Computed properties of NaInCu2O4 (Amm2)

This crystal was modelled from KYCu2O4 (Amm2; itself made from SrCuO2 by substitution) by replacing Y by In, then replacing K by Na.

How was it computed?
GPAW relaxed the cell in PBEsol, with GPAW's PBE PAW data sets, plane waves to 800 eV, Gaussian smearing of 0.1 eV. A copy was also relaxed with the machine-learned potential MACE-MPA-0.

Computing times, on virtual CPUs of a shared server
Method | k-points | One run
PBEsol (GPAW) | 11×10×11 | 7.7 min on 8 CPUs
MACE-MPA-0 | n/a | under 1 s on 1 CPU
One run is the wall time to compute the 8-atom cell from scratch, at fixed geometry with those k-points, plus any analysis of its bands, orbitals and charges, which differs between methods.

A machine-learned potential finds that this structure, once disturbed, distorts and gains at least 76 meV per atom. The density of states is a broadened average over interpolated bands, and can be 20% or more from the value at the Fermi level itself.

Where are the atoms?
The crystal is orthorhombic (Amm2). Its primitive cell in POSCAR format:
NaInCu2O4
1.0
0 -3.1499 0
3.8204 0 0
0 1.575 7.7568
O Na Cu In
4 1 2 1
Direct
0.8191 0.5 0.6382
0.1905 0 0.3809
0.9323 0 0.8647
0.0582 0.5 0.1164
0.6718 0.5 0.3436
0.068 0 0.1359
0.9395 0.5 0.8791
0.3206 0 0.6411

What is known of its stability?
At 0 K, MACE-MPA-0 finds it unstable, with imaginary vibration at the zone centre (down to 162i cm⁻¹).

What does the calculation predict?
Property | Method and value
Formation energy (eV/atom) | PBEsol gives −0.911, MACE-MPA-0 gives −1.051
Volume per atom (Å³) | PBEsol gives 11.67, MACE-MPA-0 gives 12.12
Density of states at E_F (states/eV per atom) | PBEsol gives 0.24

It has no band gap in PBEsol, and the states at the Fermi level are mainly Cu d and O p.